Relaxed structures: Zr3PdNi3As4

One point defect at a time was put into Zr3PdNi3As4: Pd-on-Ni antisite (11-fold site); As vacancy (next to 2 Ni, 2 Pd and 3 Zr). The perfect cell has 33 atoms. Its lattice was held, and the atoms relaxed.

A neutral Pd-on-Ni antisite (11-fold site) in Zr3PdNi3As4 (Pm), 33-atom cell, relaxed in r2SCAN:
33
Lattice="6.5118 -3.8558 -0.019 -0.1589 3.8558 7.2715 -6.5118 -7.7117 0.019" pbc="T T T"
Zr -3.226 -7.712 1.045
Zr -3.23 -3.856 1.028
Zr 3.29 -3.854 1.027
As 1.397 -5.774 1.448
As -5.12 -5.784 1.459
As 1.363 -1.939 1.56
Pd -1.134 -9.633 1.97
Pd -1.144 -5.782 1.97
Pd -1.155 -1.935 1.973
Ni 0.753 -7.698 2.726
Ni 0.737 0.006 2.747
Ni 0.741 -3.876 2.786
As 4.801 -3.855 3.436
As -1.738 -7.702 3.451
As -1.737 -3.865 3.456
Zr -3.678 -5.782 3.782
Zr 2.873 -5.772 3.773
Zr 2.891 -1.941 3.8
As -5.257 -3.756 5.039
As 1.26 -0.097 5.034
As 1.321 -3.861 5.088
Ni -2.775 -3.854 5.613
Ni 3.753 -3.858 5.606
Ni 3.746 0 5.599
Ni 2.078 -1.935 6.439
Pd 1.98 1.929 6.436
Ni -4.433 -1.923 6.452
As -1.943 -5.779 6.695
As -2.012 -1.935 6.711
As 4.503 -1.925 6.696
Zr -0.162 -7.713 7.234
Zr -0.157 -3.841 7.24
Zr -0.173 -0.012 7.242

A neutral Pd-on-Ni antisite (11-fold site) in Zr3PdNi3As4 (Pm), 33-atom cell, relaxed in PBEsol:
33
Lattice="6.4342 -3.8207 -0.0192 -0.1572 3.8207 7.246 -6.4342 -7.6414 0.0192" pbc="T T T"
Zr -3.181 -7.644 1.049
Zr -3.185 -3.821 1.036
Zr 3.256 -3.817 1.031
As -5.059 -5.73 1.446
As 1.38 -5.722 1.437
As 1.349 -1.921 1.538
Pd -1.115 -9.546 1.972
Pd -1.126 -5.729 1.972
Pd -1.135 -1.917 1.976
Ni 0.741 -7.629 2.72
Ni 0.73 0.007 2.737
Ni 0.73 -3.84 2.774
As 4.77 -3.82 3.441
As -1.688 -7.633 3.455
As -1.69 -3.829 3.461
Zr 2.837 -5.719 3.746
Zr -3.634 -5.73 3.755
Zr 2.854 -1.923 3.77
As -5.217 -3.721 5.018
As 1.222 -0.098 5.011
As 1.281 -3.825 5.059
Ni -2.747 -3.818 5.591
Ni 3.7 -3.822 5.583
Ni 3.697 -0.001 5.576
Ni -4.392 -1.904 6.421
Ni 2.042 -1.918 6.407
Pd 1.955 1.911 6.397
As -1.922 -5.726 6.67
As -1.99 -1.917 6.689
As 4.449 -1.908 6.674
Zr -0.159 -7.643 7.221
Zr -0.154 -3.806 7.225
Zr -0.169 -0.013 7.227

A neutral As vacancy (next to 2 Ni, 2 Pd and 3 Zr) in Zr3PdNi3As4 (Pm), 33-atom cell, relaxed in r2SCAN:
32
Lattice="6.5118 -3.8558 -0.019 -0.1589 3.8558 7.2715 -6.5118 -7.7117 0.019" pbc="T T T"
Zr -0.031 -3.921 0.037
Zr -3.247 -7.706 0.983
Zr -3.198 -3.895 0.995
Zr 3.262 -3.823 1.02
As -5.163 -5.794 1.458
As 1.39 -5.788 1.471
As 1.363 -1.914 1.452
Pd -1.152 -1.922 1.983
Pd -1.259 -9.246 2.116
Pd -1.258 -6.193 2.155
Ni 0.983 -7.72 2.708
Ni 0.803 -3.859 2.775
Ni 0.83 0.005 2.787
As -1.664 -3.982 3.377
As 4.831 -3.726 3.357
Zr -3.667 -5.791 3.816
Zr 2.944 -5.787 3.776
Zr 2.857 -1.908 3.799
As 1.348 -3.864 5.071
As -5.246 -3.846 5.054
As 1.285 0.008 5.106
Ni -2.781 -3.858 5.588
Ni 3.765 -3.839 5.555
Ni 3.607 -0.01 5.672
Ni -4.467 -1.943 6.42
Ni 2.051 -1.949 6.449
Ni 2.002 1.962 6.431
As -2.033 -5.791 6.634
As -2.02 -1.93 6.664
As 4.512 -1.919 6.656
Zr -0.211 -7.664 7.215
Zr -0.162 -3.844 7.241

A neutral As vacancy (next to 2 Ni, 2 Pd and 3 Zr) in Zr3PdNi3As4 (Pm), 33-atom cell, relaxed in PBEsol:
32
Lattice="6.4342 -3.8207 -0.0192 -0.1572 3.8207 7.246 -6.4342 -7.6414 0.0192" pbc="T T T"
Zr -0.031 -3.878 0.048
Zr -3.205 -7.634 1
Zr -3.155 -3.858 1.011
Zr 3.23 -3.789 1.027
As 1.349 -1.894 1.446
As -5.092 -5.739 1.451
As 1.378 -5.74 1.457
Pd -1.128 -1.906 1.992
Pd -1.204 -9.241 2.054
Pd -1.2 -6.062 2.092
Ni 0.956 -7.652 2.706
Ni 0.784 -3.828 2.763
Ni 0.785 0.013 2.781
As -1.627 -3.938 3.396
As 4.791 -3.7 3.377
Zr 2.898 -5.735 3.748
Zr -3.616 -5.747 3.789
Zr 2.831 -1.88 3.771
As -5.206 -3.815 5.034
As 1.316 -3.825 5.042
As 1.244 0.007 5.085
Ni 3.715 -3.807 5.545
Ni -2.759 -3.823 5.571
Ni 3.565 -0.007 5.643
Ni -4.423 -1.922 6.391
Ni 2.015 -1.93 6.416
Ni 1.968 1.941 6.401
As -2.011 -5.734 6.623
As -1.995 -1.918 6.647
As 4.455 -1.9 6.641
Zr -0.207 -7.598 7.21
Zr -0.155 -3.813 7.219
